Relaxed structures: Ca2PdCuAl4

Films of Ca2PdCuAl4 with (010) faces were cut to different thicknesses. Each has the bulk's composition, and bare surfaces. Indices refer to the conventional cell of the ordered crystal (Amm2). The in-plane lattice was held at the bulk's, and all atoms relaxed.

Ca2PdCuAl4 (Amm2), relaxed in PBEsol:
{"group": "Amm2", "cell": {"a": 7.121, "b": 4.155, "c": 10.25}, "sites": [["Al", "4c", 0.1976, 0, 0.7163], ["Al", "4c", 0.3098, 0, 0.403], ["Ca", "2a", 0, 0, 0.9997], ["Ca", "2b", 0.5, 0, 0.1181], ["Cu", "2b", 0.5, 0, 0.8393], ["Pd", "2a", 0, 0, 0.2777]]}

The (010) surface of Ca2PdCuAl4 (Amm2), 4.2 Å film, relaxed in r2SCAN:
16
Lattice="10.4732 0 0 0 7.1786 0 0 0 15.0772" pbc="T T F"
Ca 5.092 0 6.234
Ca 6.696 3.589 6.252
Pd 8.381 0 6.518
Cu 3.282 3.589 6.53
Al 2.013 1.384 6.803
Al 2.013 5.794 6.803
Al 9.687 2.207 6.87
Al 9.687 4.971 6.87
Al 4.45 2.207 8.207
Al 4.45 4.971 8.207
Al 7.25 1.384 8.275
Al 7.25 5.794 8.275
Cu 8.518 3.589 8.548
Pd 3.144 0 8.559
Ca 10.329 0 8.843
Ca 1.459 3.589 8.826

The (010) surface of Ca2PdCuAl4 (Amm2), 4.2 Å film, relaxed in PBEsol:
16
Lattice="10.2496 0 0 0 7.1212 0 0 0 15.0772" pbc="T T F"
Ca 4.993 0 6.245
Ca 6.533 3.561 6.259
Pd 8.17 0 6.512
Cu 3.249 3.561 6.535
Al 1.966 1.385 6.779
Al 9.487 2.176 6.83
Al 9.487 4.945 6.83
Al 1.966 5.736 6.779
Al 4.362 2.176 8.247
Al 4.362 4.945 8.247
Al 7.091 1.385 8.298
Al 7.091 5.736 8.298
Cu 8.374 3.561 8.543
Pd 3.045 0 8.565
Ca 10.117 0 8.832
Ca 1.408 3.561 8.818

The (010) surface of Ca2PdCuAl4 (Amm2), 6.2 Å film, relaxed in r2SCAN:
24
Lattice="10.4732 0 0 0 7.1786 0 0 0 17.1544" pbc="T T F"
Ca 5.194 0 6.49
Ca 6.556 3.589 6.494
Pd 8.208 0 6.637
Al 2.183 1.439 6.573
Al 9.527 2.175 6.619
Al 9.527 5.003 6.619
Al 2.183 5.739 6.573
Cu 3.464 3.589 6.657
Ca 0.004 0 8.577
Pd 2.947 0 8.577
Al 7.433 1.419 8.577
Al 4.318 2.218 8.577
Ca 1.207 3.589 8.577
Cu 8.737 3.589 8.577
Al 4.318 4.96 8.577
Al 7.433 5.759 8.577
Pd 8.208 0 10.517
Al 9.527 2.175 10.536
Cu 3.464 3.589 10.497
Al 9.527 5.003 10.536
Al 2.183 1.439 10.581
Al 2.183 5.739 10.581
Ca 5.194 0 10.664
Ca 6.556 3.589 10.66

The (010) surface of Ca2PdCuAl4 (Amm2), 6.2 Å film, relaxed in PBEsol:
24
Lattice="10.2496 0 0 0 7.1212 0 0 0 17.1544" pbc="T T F"
Ca 5.036 0 6.429
Ca 6.471 3.561 6.431
Pd 8.015 0 6.649
Al 2.058 1.426 6.562
Al 9.394 2.153 6.577
Al 9.394 4.969 6.577
Al 2.058 5.696 6.562
Cu 3.416 3.561 6.664
Pd 2.882 0 8.577
Ca 10.198 0 8.577
Al 7.198 1.422 8.577
Al 4.296 2.184 8.577
Ca 1.231 3.561 8.577
Cu 8.569 3.561 8.577
Al 4.296 4.937 8.577
Al 7.198 5.699 8.577
Pd 8.015 0 10.506
Cu 3.416 3.561 10.49
Al 2.058 1.426 10.592
Al 9.394 2.153 10.578
Al 9.394 4.969 10.578
Al 2.058 5.696 10.592
Ca 5.036 0 10.725
Ca 6.471 3.561 10.723

The (010) surface of Ca2PdCuAl4 (Amm2), 8.3 Å film, relaxed in r2SCAN:
32
Lattice="10.4732 0 0 0 7.1786 0 0 0 19.2315" pbc="T T F"
Ca 6.605 3.589 6.44
Ca 5.155 0 6.465
Pd 8.325 0 6.533
Al 2.111 1.375 6.569
Al 9.627 2.24 6.584
Cu 3.337 3.589 6.559
Al 9.627 4.939 6.584
Al 2.111 5.803 6.569
Al 7.564 1.412 8.448
Al 7.564 5.767 8.448
Al 4.148 2.221 8.461
Al 4.148 4.957 8.461
Ca 0.009 0 8.688
Pd 2.869 0 8.708
Ca 1.212 3.589 8.723
Cu 8.815 3.589 8.673
Ca 5.245 0 10.544
Pd 8.105 0 10.523
Ca 6.448 3.589 10.508
Cu 3.578 3.589 10.559
Al 2.328 1.412 10.784
Al 9.385 2.221 10.771
Al 9.385 4.957 10.771
Al 2.328 5.767 10.784
Al 4.39 2.24 12.647
Al 4.39 4.939 12.647
Pd 3.089 0 12.698
Al 7.348 1.375 12.662
Cu 8.573 3.589 12.673
Al 7.348 5.803 12.662
Ca 10.392 0 12.767
Ca 1.369 3.589 12.791

The (010) surface of Ca2PdCuAl4 (Amm2), 8.3 Å film, relaxed in PBEsol:
32
Lattice="10.2496 0 0 0 7.1212 0 0 0 19.2315" pbc="T T F"
Ca 5.035 0 6.397
Ca 6.477 3.561 6.386
Pd 8.087 0 6.568
Al 2.075 1.378 6.586
Al 9.416 2.203 6.591
Cu 3.335 3.561 6.581
Al 9.416 4.918 6.591
Al 2.075 5.743 6.586
Al 7.269 1.422 8.466
Al 4.182 2.182 8.474
Al 4.182 4.939 8.474
Al 7.269 5.7 8.466
Pd 2.809 0 8.711
Ca 10.207 0 8.651
Ca 1.236 3.561 8.677
Cu 8.63 3.561 8.673
Pd 7.934 0 10.521
Ca 5.082 0 10.581
Cu 3.506 3.561 10.559
Ca 6.361 3.561 10.555
Al 2.144 1.422 10.766
Al 9.307 2.182 10.757
Al 9.307 4.939 10.757
Al 2.144 5.7 10.766
Al 7.2 1.378 12.646
Al 4.292 2.203 12.64
Al 4.292 4.918 12.64
Al 7.2 5.743 12.646
Pd 2.962 0 12.664
Cu 8.46 3.561 12.65
Ca 10.16 0 12.835
Ca 1.352 3.561 12.845

The (010) surface of Ca2PdCuAl4 (Amm2), 10.4 Å film, relaxed in r2SCAN:
40
Lattice="10.4732 0 0 0 7.1786 0 0 0 21.3087" pbc="T T F"
Ca 5.189 0 6.501
Ca 6.583 3.589 6.472
Pd 8.301 0 6.567
Al 2.096 1.419 6.585
Al 9.574 2.222 6.61
Cu 3.364 3.589 6.621
Al 9.574 4.957 6.61
Al 2.096 5.76 6.585
Al 7.52 1.398 8.513
Al 4.241 2.234 8.523
Al 4.241 4.945 8.523
Al 7.52 5.781 8.513
Pd 2.939 0 8.613
Cu 8.756 3.589 8.627
Ca 0.008 0 8.677
Ca 1.209 3.589 8.695
Ca 5.28 0 10.654
Pd 8.084 0 10.654
Al 2.43 1.419 10.654
Al 9.305 2.226 10.654
Cu 3.612 3.589 10.654
Ca 6.437 3.589 10.654
Al 9.305 4.953 10.654
Al 2.43 5.759 10.654
Ca 0.008 0 12.632
Ca 1.209 3.589 12.614
Pd 2.939 0 12.696
Cu 8.756 3.589 12.682
Al 7.52 1.398 12.795
Al 4.241 2.234 12.786
Al 4.241 4.945 12.786
Al 7.52 5.781 12.795
Pd 8.301 0 14.742
Al 2.096 1.419 14.724
Al 9.574 2.222 14.698
Cu 3.364 3.589 14.688
Al 9.574 4.957 14.698
Al 2.096 5.76 14.724
Ca 5.189 0 14.808
Ca 6.583 3.589 14.836

The (010) surface of Ca2PdCuAl4 (Amm2), 10.4 Å film, relaxed in PBEsol:
40
Lattice="10.2496 0 0 0 7.1212 0 0 0 21.3087" pbc="T T F"
Ca 5.059 0 6.445
Ca 6.457 3.561 6.425
Pd 8.087 0 6.58
Al 2.047 1.412 6.59
Al 9.387 2.191 6.608
Cu 3.345 3.561 6.626
Al 9.387 4.93 6.608
Al 2.047 5.709 6.59
Al 7.281 1.4 8.522
Al 4.222 2.199 8.535
Al 4.222 4.922 8.535
Al 7.281 5.721 8.522
Pd 2.867 0 8.623
Cu 8.584 3.561 8.628
Ca 10.217 0 8.656
Ca 1.222 3.561 8.671
Ca 5.118 0 10.654
Pd 7.897 0 10.654
Al 2.27 1.42 10.654
Al 9.194 2.193 10.654
Cu 3.542 3.561 10.654
Ca 6.343 3.561 10.654
Al 9.194 4.928 10.654
Al 2.27 5.701 10.654
Ca 1.222 3.561 12.637
Pd 2.867 0 12.686
Ca 10.217 0 12.653
Cu 8.584 3.561 12.681
Al 7.281 1.4 12.786
Al 4.222 2.199 12.774
Al 4.222 4.922 12.774
Al 7.281 5.721 12.786
Pd 8.087 0 14.729
Al 2.047 1.412 14.719
Al 9.387 2.191 14.7
Cu 3.345 3.561 14.683
Al 9.387 4.93 14.7
Al 2.047 5.709 14.719
Ca 5.059 0 14.863
Ca 6.457 3.561 14.883
